Monoclinic In2Ga5P4As3 from first principles

The starting structure is that of GaP (F-43m), with 2/7 of the Ga replaced by In and 3/7 of the P replaced by As in one ordered arrangement.

Method
Structure relaxed by r2SCAN in our DFT code. Relaxed separately: the hybrid HSE06 (our DFT code) and PBEsol (our DFT code).

Computing times, on virtual CPUs of a shared AMD EPYC server
Method | k-points | One run
r2SCAN (our DFT code) | 8×8×4 | 3.3 min on 2 CPUs
PBEsol (our DFT code) | 8×8×4 | 3.1 min on 2 CPUs
MS0 (VASP) | 8×8×4 | not given
SCAN (VASP) | 8×8×4 | not given
HSE06 (our DFT code) | 8×8×4 | 94 s on 16 CPUs
HSEsol (our DFT code) | 4×4×2 | 1.8 min on 2 CPUs
One run is the wall time to compute the 14-atom cell from scratch, at fixed geometry with those k-points, plus any analysis of its bands, orbitals and charges, which differs between methods. Semilocal runs correct the energies, forces and stresses of HSEsol (our DFT code) for a coarse k-mesh, and a single run's time leaves them out.

The formation energy's elemental references include orthorhombic P.

Structure
Monoclinic, Cm (No. 8), with a = 17.507 Å, b = 4.001 Å, c = 9.809 Å, β = 111.9°
P 2a (0.5847, 0, 0.471), 2a (0.4168, 0, 0.026), 2a (0.7119, 0, 0.890), 2a (0.2876, 0, 0.619)
Ga 2a (0.2797, 0, 0.856), 2a (0.5761, 0, 0.707), 2a (0.8526, 0, 0.578), 2a (0.1517, 0, 0.439), 2a (0.7127, 0, 0.134)
As 2a (0.8496, 0, 0.328), 2a (0.1465, 0, 0.184), 2a (0.0008, 0, 0.731)
In 2a (0.9952, 0, 0.993), 2a (0.4342, 0, 0.295)

In has 2 As at 2.58 to 2.61 and 2 P at 2.52 to 2.56 Å.

Properties
Band gap (eV): r2SCAN gives 1.12, HSE06 gives 1.45, PBEsol gives 0.62
Formation energy (eV/atom): r2SCAN gives −0.440, HSE06 gives −0.428, PBEsol gives −0.301
Volume per atom (Å³): r2SCAN gives 22.76, HSE06 gives 22.87, PBEsol gives 22.57
Harmonic-mean electron mass (m_e): r2SCAN gives 0.079, HSE06 gives 0.085
Harmonic-mean hole mass (m_e): r2SCAN gives 0.19, HSE06 gives 0.20

In r2SCAN the gap is direct; the valence edge is mainly As p and P p; the conduction edge is mainly Ga s and P s.

Stability
At 0 K, r2SCAN finds no imaginary vibration at the zone centre.